Trigonal In7GaSb5As3 from first principles

This crystal was derived from In7GaP5As3 (P3m1; itself made from InP by substitution) by replacing P by Sb.

How was it computed?
VASP relaxed the cell in r2SCAN, with PBE PAW potentials (Ga_d, As, In_d, Sb), a 520 eV cutoff, Gaussian smearing of 0.02 eV. A copy was also relaxed with PBEsol (VASP), the machine-learned potential PET-OMat-S+D3(BJ) and SOGGA (VASP).

Computing times, on virtual CPUs of a shared Intel Xeon server
Method | k-points | One run
r2SCAN (VASP) | 7×7×1 | 7.3 min on 4 CPUs
PBEsol (VASP) | 7×7×1 | 5.2 min on 2 CPUs
SOGGA (VASP) | 7×7×1 | 3.6 min on 4 CPUs
revTPSS (VASP) | 7×7×1 | 38 min on 2 CPUs
M06-2X (VASP) | 4×4×1 | 8.3 min on 16 CPUs
HSE06 (VASP) | 4×4×1 | 6.7 min on 16 CPUs
PET-OMat-S+D3(BJ) | n/a | under 1 s on 1 CPU
One run is the wall time to compute the 16-atom cell from scratch, at fixed geometry with those k-points, plus any analysis of its bands, orbitals and charges, which differs between methods.

SOGGA is a GGA for solids, which keeps the gradient expansion to second order.

Where are the atoms?
The crystal is trigonal (P3m1). Its primitive cell in extended XYZ format, in Å:
16
Lattice="4.4735 0 0 -2.2368 3.8742 0 0 0 29.5133" pbc="T T T"
Sb 2.237 1.291 2.726
Sb 0 0 13.953
Sb 2.237 1.291 10.079
Sb 0 0 21.018
Sb 2.237 1.291 24.887
Ga 0 0 18.343
As 0 0 6.425
As 2.237 1.291 17.673
As 0 0 28.589
In 0 0 3.772
In 2.237 1.291 29.398
In 0 0 11.13
In 2.237 1.291 7.232
In 2.237 1.291 15.015
In 0 0 25.939
In 2.237 1.291 22.062

Ga has 3 As at 2.67 and 1 Sb at 2.68 Å.

What does the calculation predict?
Property | r2SCAN | PBEsol | PET-OMat-S+D3(BJ) | SOGGA
Formation energy (eV/atom) | −0.241 | −0.075 | −0.048 | −0.029
Volume per atom (Å³) | 31.97 | 31.52 | 31.95 | 31.13
Bulk modulus (GPa) | n/a | n/a | 44 | n/a

It has no band gap in r2SCAN.

What is known of its stability?
At 0 K, PET-OMat-S+D3(BJ) finds a vibration that is very soft or unstable.